Relaxed structures: Sb

One point defect at a time was put into pure Sb: Sb vacancy; C interstitial; N interstitial. The perfect cell has 32 atoms. Its lattice was held, and the atoms relaxed.

A neutral Sb vacancy in Sb (R-3m), 32-atom cell, relaxed in PBE (VASP):
{"group": "R3m", "cell": {"a": 17.517, "c": 11.479}, "sites": [["Sb", "3a", 0, 0, 0.2364], ["Sb", "9b", 0.0073, 0.5037, 0.7577], ["Sb", "9b", 0.0795, 0.159, 0.8972], ["Sb", "9b", 0.0834, 0.1667, 0.4345], ["Sb", "9b", 0.1671, 0.0835, 0.1028], ["Sb", "9b", 0.1674, 0.3348, 0.5669], ["Sb", "9b", 0.1719, 0.0859, 0.5629], ["Sb", "18c", 0.0006, 0.2497, 0.2347], ["Sb", "18c", 0.0028, 0.2488, 0.7705]]}

A neutral C interstitial in Sb (R-3m), 32-atom cell, relaxed in PBE (VASP):
{"group": "R3m", "cell": {"a": 17.517, "c": 11.479}, "sites": [["C", "3a", 0, 0, 0.144], ["Sb", "3a", 0, 0, 0.3295], ["Sb", "3a", 0, 0, 0.7341], ["Sb", "9b", 0.0851, 0.1703, 0.9283], ["Sb", "9b", 0.0928, 0.1855, 0.4187], ["Sb", "9b", 0.1427, 0.0713, 0.0788], ["Sb", "9b", 0.1662, 0.0831, 0.5997], ["Sb", "9b", 0.1673, 0.3347, 0.0655], ["Sb", "9b", 0.1693, 0.3385, 0.6026], ["Sb", "18c", 0.0005, 0.2497, 0.265], ["Sb", "18c", 0.0013, 0.2507, 0.7314]]}

A neutral N interstitial in Sb (R-3m), 32-atom cell, relaxed in PBE (VASP):
33
Lattice="-8.7583 5.0566 3.8264 -8.7583 -5.0566 -3.8264 0 -10.1132 3.8264" pbc="T T T"
Sb -10.963 -3.698 -2.72
Sb -8.8 -7.428 -2.551
Sb -6.626 -3.773 -2.642
Sb -9.032 -4.902 -0.833
N -10.704 -5.059 0.621
Sb -8.69 -10.142 1.135
Sb -4.334 -10.068 1.066
Sb -11.002 -7.036 1.15
Sb -6.581 -6.256 1.114
Sb -13.177 -2.403 1.11
Sb -8.62 -2.283 1.138
Sb -13.186 -10.096 1.174
Sb -15.328 -6.27 1.16
Sb -4.334 -2.442 1.164
Sb -10.909 1.338 1.154
Sb -6.49 1.282 1.174
Sb -10.851 -3.767 2.338
Sb -6.483 -11.351 2.638
Sb -4.368 -7.546 2.601
Sb -2.185 -3.91 2.562
Sb -10.948 -11.321 2.669
Sb -8.644 -7.666 2.734
Sb -15.332 -3.692 2.695
Sb -6.534 -3.695 2.674
Sb -13.149 0.1 2.669
Sb -4.294 0.105 2.761
Sb -8.72 0.177 2.759
Sb -13.383 -7.668 2.886
Sb -10.937 -1.396 4.776
Sb -8.73 -5.057 4.897
Sb -8.78 -2.527 6.417
Sb -6.589 -6.306 6.507
Sb -10.925 -6.241 6.472
